Relaxed structures: FeCo4Ni

In FeCo4Ni, every Ni atom was replaced by Mn or Pd. Each began in the structure of FeCo4Ni, and the atoms and the lattice relaxed within its symmetry.

FeCo4Ni (P3m1), spin-polarized, relaxed in HSE06:
{"group": "P3m1", "cell": {"a": 2.486, "c": 12.932}, "sites": [["Co", "1b", "1/3", "2/3", 0.4161], ["Co", "1c", "2/3", "1/3", 0.2551], ["Co", "1c", "2/3", "1/3", 0.5847], ["Co", "1c", "2/3", "1/3", 0.9117], ["Fe", "1b", "1/3", "2/3", 0.084], ["Ni", "1b", "1/3", "2/3", 0.7484]]}

FeCo4Mn (P3m1), spin-polarized, relaxed in PBEsol:
{"group": "P3m1", "cell": {"a": 2.446, "c": 11.846}, "sites": [["Co", "1b", "1/3", "2/3", 0.4192], ["Co", "1c", "2/3", "1/3", 0.2525], ["Co", "1c", "2/3", "1/3", 0.5869], ["Co", "1c", "2/3", "1/3", 0.9114], ["Fe", "1b", "1/3", "2/3", 0.0804], ["Mn", "1b", "1/3", "2/3", 0.7496]]}

FeCo4Mn (P3m1), spin-polarized, relaxed in HSE06:
{"group": "P3m1", "cell": {"a": 2.665, "c": 12.474}, "sites": [["Co", "1b", "1/3", "2/3", 0.4114], ["Co", "1c", "2/3", "1/3", 0.2448], ["Co", "1c", "2/3", "1/3", 0.573], ["Co", "1c", "2/3", "1/3", 0.9207], ["Fe", "1b", "1/3", "2/3", 0.0908], ["Mn", "1b", "1/3", "2/3", 0.7592]]}

FeCo4Pd (P3m1), spin-polarized, relaxed in r2SCAN:
{"group": "P3m1", "cell": {"a": 2.596, "c": 12.183}, "sites": [["Co", "1b", "1/3", "2/3", 0.4148], ["Co", "1c", "2/3", "1/3", 0.248], ["Co", "1c", "2/3", "1/3", 0.5696], ["Co", "1c", "2/3", "1/3", 0.9294], ["Fe", "1b", "1/3", "2/3", 0.0892], ["Pd", "1b", "1/3", "2/3", 0.7492]]}

FeCo4Pd (P3m1), spin-polarized, relaxed in PBEsol:
{"group": "P3m1", "cell": {"a": 2.538, "c": 12.224}, "sites": [["Co", "1b", "1/3", "2/3", 0.4131], ["Co", "1c", "2/3", "1/3", 0.2526], ["Co", "1c", "2/3", "1/3", 0.5696], ["Co", "1c", "2/3", "1/3", 0.9267], ["Fe", "1b", "1/3", "2/3", 0.0895], ["Pd", "1b", "1/3", "2/3", 0.7485]]}

FeCo4Pd (P3m1), spin-polarized, relaxed in HSE06:
{"group": "P3m1", "cell": {"a": 2.692, "c": 12.219}, "sites": [["Co", "1b", "1/3", "2/3", 0.4159], ["Co", "1c", "2/3", "1/3", 0.2454], ["Co", "1c", "2/3", "1/3", 0.5718], ["Co", "1c", "2/3", "1/3", 0.928], ["Fe", "1b", "1/3", "2/3", 0.0886], ["Pd", "1b", "1/3", "2/3", 0.7502]]}

FeCo4Pd (P3m1), held on the lattice of FeCo4Ni, spin-polarized, relaxed in r2SCAN:
{"group": "P3m1", "cell": {"a": 2.474, "c": 12.323}, "sites": [["Co", "1b", "1/3", "2/3", 0.4147], ["Co", "1c", "2/3", "1/3", 0.2542], ["Co", "1c", "2/3", "1/3", 0.5704], ["Co", "1c", "2/3", "1/3", 0.9243], ["Fe", "1b", "1/3", "2/3", 0.0889], ["Pd", "1b", "1/3", "2/3", 0.7474]]}

FeCo4Pd (P3m1), held on the lattice of FeCo4Ni, spin-polarized, relaxed in PBEsol:
{"group": "P3m1", "cell": {"a": 2.454, "c": 12.056}, "sites": [["Co", "1b", "1/3", "2/3", 0.4102], ["Co", "1c", "2/3", "1/3", 0.2471], ["Co", "1c", "2/3", "1/3", 0.5689], ["Co", "1c", "2/3", "1/3", 0.9335], ["Fe", "1b", "1/3", "2/3", 0.0895], ["Pd", "1b", "1/3", "2/3", 0.7508]]}

FeCo4Pd (P3m1), held on the lattice of FeCo4Ni, spin-polarized, relaxed in HSE06:
{"group": "P3m1", "cell": {"a": 2.486, "c": 12.935}, "sites": [["Co", "1b", "1/3", "2/3", 0.4118], ["Co", "1c", "2/3", "1/3", 0.2554], ["Co", "1c", "2/3", "1/3", 0.5752], ["Co", "1c", "2/3", "1/3", 0.921], ["Fe", "1b", "1/3", "2/3", 0.0885], ["Pd", "1b", "1/3", "2/3", 0.7481]]}
